Relaxed structures: HfC

The outermost plane of Hf on both faces of a (001) film of HfC was replaced by V, Zr or Nb. The film has 10 atoms in its cell. They relaxed, at the in-plane lattice that an earlier step gave it.

A (001) film of HfC, about 12 Å thick, relaxed in PBEsol (GPAW):
10
Lattice="3.2563 0 0 0 3.2563 0 0 0 22.2103" pbc="T T F"
C 0 0 6.466
Hf 1.628 1.628 6.561
Hf 0 0 8.816
C 1.628 1.628 8.779
C 0 0 11.105
Hf 1.628 1.628 11.105
Hf 0 0 13.395
C 1.628 1.628 13.431
Hf 1.628 1.628 15.649
C 0 0 15.744

A (001) film of HfC, about 12 Å thick, relaxed in LDA (Quantum ESPRESSO):
10
Lattice="3.2563 0 0 0 3.2563 0 0 0 22.2103" pbc="T T F"
C 0 0 6.534
Hf 1.628 1.628 6.616
Hf 0 0 8.841
C 1.628 1.628 8.804
C 0 0 11.105
Hf 1.628 1.628 11.105
Hf 0 0 13.37
C 1.628 1.628 13.406
Hf 1.628 1.628 15.595
C 0 0 15.677

A (001) film of HfC, about 12 Å thick, relaxed in r2SCAN (VASP):
10
Lattice="3.2563 0 0 0 3.2563 0 0 0 22.2103" pbc="T T F"
C 0 0 6.462
Hf 1.628 1.628 6.544
Hf 0 0 8.806
C 1.628 1.628 8.768
C 0 0 11.105
Hf 1.628 1.628 11.105
Hf 0 0 13.404
C 1.628 1.628 13.442
C 0 0 15.748
Hf 1.628 1.628 15.666

A (001) film of HfC, about 12 Å thick, relaxed in PBE (CP2K):
10
Lattice="3.2563 0 0 0 3.2563 0 0 0 22.2103" pbc="T T F"
C 0 0 6.486
Hf 1.628 1.628 6.56
Hf 0 0 8.815
C 1.628 1.628 8.775
C 0 0 11.105
Hf 1.628 1.628 11.105
Hf 0 0 13.395
C 1.628 1.628 13.436
C 0 0 15.724
Hf 1.628 1.628 15.65

A (001) film of HfC, about 12 Å thick, with V for the outermost Hf, relaxed in PBEsol (GPAW):
10
Lattice="3.2563 0 0 0 3.2563 0 0 0 22.2345" pbc="T T F"
C 0 0 6.65
V 1.628 1.628 6.84
C 1.628 1.628 8.758
Hf 0 0 8.864
C 0 0 11.117
Hf 1.628 1.628 11.117
Hf 0 0 13.37
C 1.628 1.628 13.477
V 1.628 1.628 15.394
C 0 0 15.585

A (001) film of HfC, about 12 Å thick, with V for the outermost Hf, relaxed in LDA (Quantum ESPRESSO):
10
Lattice="3.2563 0 0 0 3.2563 0 0 0 22.2345" pbc="T T F"
C 0 0 6.705
V 1.628 1.628 6.889
C 1.628 1.628 8.782
Hf 0 0 8.888
C 0 0 11.117
Hf 1.628 1.628 11.117
Hf 0 0 13.346
C 1.628 1.628 13.453
V 1.628 1.628 15.346
C 0 0 15.529

A (001) film of HfC, about 12 Å thick, with V for the outermost Hf, relaxed in r2SCAN (VASP):
10
Lattice="3.2563 0 0 0 3.2563 0 0 0 22.2345" pbc="T T F"
C 0 0 6.642
V 1.628 1.628 6.829
C 1.628 1.628 8.754
Hf 0 0 8.857
C 0 0 11.117
Hf 1.628 1.628 11.117
Hf 0 0 13.378
C 1.628 1.628 13.48
V 1.628 1.628 15.405
C 0 0 15.592

A (001) film of HfC, about 12 Å thick, with V for the outermost Hf, relaxed in PBE (CP2K):
10
Lattice="3.2563 0 0 0 3.2563 0 0 0 22.2345" pbc="T T F"
C 0 0 6.647
V 1.628 1.628 6.832
C 1.628 1.628 8.76
Hf 0 0 8.86
C 0 0 11.117
Hf 1.628 1.628 11.117
Hf 0 0 13.375
C 1.628 1.628 13.474
V 1.628 1.628 15.403
C 0 0 15.588

A (001) film of HfC, about 12 Å thick, with Zr for the outermost Hf, relaxed in PBEsol (GPAW):
10
Lattice="3.2563 0 0 0 3.2563 0 0 0 22.2345" pbc="T T F"
C 0 0 6.484
Zr 1.628 1.628 6.558
Hf 0 0 8.825
C 1.628 1.628 8.792
C 0 0 11.117
Hf 1.628 1.628 11.117
Hf 0 0 13.409
C 1.628 1.628 13.442
Zr 1.628 1.628 15.677
C 0 0 15.75

A (001) film of HfC, about 12 Å thick, with Zr for the outermost Hf, relaxed in LDA (Quantum ESPRESSO):
10
Lattice="3.2563 0 0 0 3.2563 0 0 0 22.2345" pbc="T T F"
C 0 0 6.548
Zr 1.628 1.628 6.602
Hf 0 0 8.85
C 1.628 1.628 8.82
C 0 0 11.117
Hf 1.628 1.628 11.117
Hf 0 0 13.385
C 1.628 1.628 13.414
Zr 1.628 1.628 15.632
C 0 0 15.687

A (001) film of HfC, about 12 Å thick, with Zr for the outermost Hf, relaxed in r2SCAN (VASP):
10
Lattice="3.2563 0 0 0 3.2563 0 0 0 22.2345" pbc="T T F"
C 0 0 6.471
Zr 1.628 1.628 6.522
Hf 0 0 8.813
C 1.628 1.628 8.787
C 0 0 11.117
Hf 1.628 1.628 11.117
Hf 0 0 13.421
C 1.628 1.628 13.448
Zr 1.628 1.628 15.712
C 0 0 15.764

A (001) film of HfC, about 12 Å thick, with Zr for the outermost Hf, relaxed in PBE (CP2K):
10
Lattice="3.2563 0 0 0 3.2563 0 0 0 22.2345" pbc="T T F"
C 0 0 6.479
Zr 1.628 1.628 6.54
Hf 0 0 8.824
C 1.628 1.628 8.794
C 0 0 11.117
Hf 1.628 1.628 11.117
Hf 0 0 13.41
C 1.628 1.628 13.441
Zr 1.628 1.628 15.695
C 0 0 15.756

A (001) film of HfC, about 12 Å thick, with Nb for the outermost Hf, relaxed in PBEsol (GPAW):
10
Lattice="3.2563 0 0 0 3.2563 0 0 0 22.2345" pbc="T T F"
C 0 0 6.566
Nb 1.628 1.628 6.723
C 1.628 1.628 8.756
Hf 0 0 8.873
C 0 0 11.117
Hf 1.628 1.628 11.117
Hf 0 0 13.362
C 1.628 1.628 13.478
Nb 1.628 1.628 15.511
C 0 0 15.668

A (001) film of HfC, about 12 Å thick, with Nb for the outermost Hf, relaxed in LDA (Quantum ESPRESSO):
10
Lattice="3.2563 0 0 0 3.2563 0 0 0 22.2345" pbc="T T F"
C 0 0 6.617
Nb 1.628 1.628 6.762
C 1.628 1.628 8.786
Hf 0 0 8.895
C 0 0 11.117
Hf 1.628 1.628 11.117
Hf 0 0 13.34
C 1.628 1.628 13.449
Nb 1.628 1.628 15.473
C 0 0 15.617

A (001) film of HfC, about 12 Å thick, with Nb for the outermost Hf, relaxed in r2SCAN (VASP):
10
Lattice="3.2563 0 0 0 3.2563 0 0 0 22.2345" pbc="T T F"
C 0 0 6.538
Nb 1.628 1.628 6.69
C 1.628 1.628 8.754
Hf 0 0 8.866
C 0 0 11.117
Hf 1.628 1.628 11.117
Hf 0 0 13.369
C 1.628 1.628 13.48
Nb 1.628 1.628 15.544
C 0 0 15.696

A (001) film of HfC, about 12 Å thick, with Nb for the outermost Hf, relaxed in PBE (CP2K):
10
Lattice="3.2563 0 0 0 3.2563 0 0 0 22.2345" pbc="T T F"
C 0 0 6.559
Nb 1.628 1.628 6.707
C 1.628 1.628 8.76
Hf 0 0 8.87
C 0 0 11.117
Hf 1.628 1.628 11.117
Hf 0 0 13.364
C 1.628 1.628 13.474
Nb 1.628 1.628 15.527
C 0 0 15.676
